Relaxed structures: Sr3Pd6Bi2Sb

One point defect at a time was put into Sr3Pd6Bi2Sb: Pd vacancy; Sb-on-Bi antisite. The perfect cell has 36 atoms. Its lattice was held, and the atoms relaxed.

Sr3Pd6Bi2Sb (P-3m1), relaxed in r2SCAN:
{"group": "P-3m1", "cell": {"a": 5.986, "c": 9.287}, "sites": [["Bi", "2d", "1/3", "2/3", 0.054], ["Pd", "6i", 0.1722, 0.3443, 0.2897], ["Sb", "1b", 0, 0, 0.5], ["Sr", "1a", 0, 0, 0], ["Sr", "2d", "1/3", "2/3", 0.6207]]}

Sr3Pd6Bi2Sb (P-3m1), relaxed in PBEsol:
{"group": "P-3m1", "cell": {"a": 5.924, "c": 9.08}, "sites": [["Bi", "2d", "1/3", "2/3", 0.957], ["Pd", "6i", 0.1726, 0.3451, 0.7137], ["Sb", "1b", 0, 0, 0.5], ["Sr", "1a", 0, 0, 0], ["Sr", "2d", "1/3", "2/3", 0.3823]]}

A neutral Pd vacancy in Sr3Pd6Bi2Sb (P-3m1), 36-atom cell, relaxed in r2SCAN:
35
Lattice="-8.9793 5.1842 0 -8.9793 -5.1842 0 -2.9931 -5.1842 9.2865" pbc="T T T"
Sr -11.985 0.017 0.019
Sr -5.994 0.003 0.019
Bi -5.981 -3.476 0.506
Bi -12.034 -3.383 0.503
Bi -9.016 1.724 0.509
Pd -13.398 -4.293 2.701
Pd -10.543 -4.283 2.673
Pd -7.44 -4.321 2.659
Pd -17.959 -1.774 2.663
Pd -11.947 -1.776 2.735
Pd -5.966 -1.806 2.689
Pd -13.491 0.868 2.717
Pd -10.42 0.88 2.725
Pd -7.548 0.908 2.698
Sr -8.95 -1.749 3.445
Sr -14.961 -1.741 3.525
Sr -2.974 -1.727 3.55
Sb -8.993 -5.196 4.618
Sb -5.983 0.007 4.621
Sb -11.932 -0.013 4.722
Sr -5.989 -3.459 5.682
Sr -17.999 -3.569 5.881
Sr -11.899 -3.36 5.871
Pd -13.633 -0.861 6.545
Pd -10.513 -6.069 6.597
Pd -7.499 -6.14 6.59
Pd -13.398 -5.989 6.601
Pd -8.892 -3.458 6.597
Pd -14.961 -3.412 6.593
Pd -3.076 -3.309 6.551
Pd -7.436 -0.943 6.605
Bi -8.964 -1.746 8.69
Bi -11.97 -6.883 8.783
Bi -14.987 -1.73 8.776
Sr -11.994 0.007 9.226

A neutral Pd vacancy in Sr3Pd6Bi2Sb (P-3m1), 36-atom cell, relaxed in PBEsol:
35
Lattice="-8.8855 5.13 0 -8.8855 -5.13 0 -2.9618 -5.13 9.0799" pbc="T T T"
Sr -11.859 0.009 0.031
Sr -5.931 0.014 0.026
Bi -11.88 -3.365 0.398
Bi -5.917 -3.431 0.396
Bi -8.921 1.7 0.41
Pd -7.365 -4.27 2.562
Pd -13.245 -4.244 2.614
Pd -10.41 -4.248 2.569
Pd -17.774 -1.756 2.572
Pd -11.812 -1.768 2.647
Pd -5.908 -1.788 2.601
Pd -13.359 0.868 2.629
Pd -10.307 0.868 2.646
Pd -7.474 0.896 2.617
Sr -8.854 -1.735 3.421
Sr -14.806 -1.719 3.451
Sr -2.943 -1.707 3.487
Sb -14.799 -5.12 4.522
Sb -8.894 -5.142 4.523
Sb -11.819 -0.013 4.618
Sr -5.93 -3.422 5.54
Sr -17.809 -3.517 5.701
Sr -11.787 -3.336 5.696
Pd -3.049 -3.267 6.433
Pd -13.506 -0.858 6.428
Pd -7.424 -6.078 6.488
Pd -10.411 -6.004 6.486
Pd -13.259 -5.925 6.496
Pd -14.812 -3.372 6.487
Pd -8.805 -3.408 6.483
Pd -7.365 -0.932 6.491
Bi -8.883 -1.715 8.591
Bi -11.844 -6.824 8.692
Bi -14.83 -1.707 8.691
Sr -11.85 -0.008 8.978

A neutral Sb-on-Bi antisite in Sr3Pd6Bi2Sb (P-3m1), 36-atom cell, relaxed in r2SCAN:
{"group": "R3", "cell": {"a": 10.368, "c": 27.86}, "sites": [["Bi", "3a", 0, 0, 0.6503], ["Bi", "3a", 0, 0, 0.9827], ["Bi", "9b", 0.0002, 0.3412, 0.3515], ["Pd", "9b", 0.0007, 0.8392, 0.9038], ["Pd", "9b", 0.002, 0.4935, 0.7635], ["Pd", "9b", 0.1592, 0.335, 0.4301], ["Pd", "9b", 0.1606, 0.16, 0.571], ["Pd", "9b", 0.1629, 0.1628, 0.2363], ["Pd", "9b", 0.1656, 0.3338, 0.7633], ["Sb", "3a", 0, 0, 0.3091], ["Sb", "9b", 0.0015, 0.6707, 0.5001], ["Sr", "3a", 0, 0, 0.1268], ["Sr", "3a", 0, 0, 0.4567], ["Sr", "3a", 0, 0, 0.7937], ["Sr", "9b", 0.0001, 0.3341, 0.2069], ["Sr", "9b", 0.0102, 0.6668, 0.0003]]}

A neutral Sb-on-Bi antisite in Sr3Pd6Bi2Sb (P-3m1), 36-atom cell, relaxed in PBEsol:
{"group": "R3", "cell": {"a": 10.26, "c": 27.24}, "sites": [["Bi", "3a", 0, 0, 0.3469], ["Bi", "3a", 0, 0, 0.6798], ["Bi", "9b", 0.0047, 0.3334, 0.3189], ["Pd", "9b", 0.0001, 0.8381, 0.0957], ["Pd", "9b", 0.0003, 0.4971, 0.9046], ["Pd", "9b", 0.0004, 0.84, 0.7614], ["Pd", "9b", 0.002, 0.4932, 0.2376], ["Pd", "9b", 0.1604, 0.3355, 0.9042], ["Pd", "9b", 0.1612, 0.1606, 0.4283], ["Sb", "3a", 0, 0, 0.0204], ["Sb", "9b", 0.0026, 0.6678, 0.4999], ["Sr", "3a", 0, 0, 0.2055], ["Sr", "3a", 0, 0, 0.5385], ["Sr", "3a", 0, 0, 0.8762], ["Sr", "9b", 0.0009, 0.3336, 0.4607], ["Sr", "9b", 0.0077, 0.6667, 0.6663]]}
